Relaxed structures: Se

Hydrostatic pressure was applied to Se. The atoms and the lattice relaxed at each pressure.

Se (P3221), at 2 GPa, relaxed in PBE+D3(BJ) (VASP):
{"group": "P3_221", "cell": {"a": 3.92, "c": 5.153}, "sites": [["Se", "3a", 0, 0.2591, "1/3"]]}

Se (P3221), at 4 GPa, relaxed in PBE+D3(BJ) (VASP):
{"group": "P3_221", "cell": {"a": 3.832, "c": 5.158}, "sites": [["Se", "3a", 0, 0.2664, "1/3"]]}
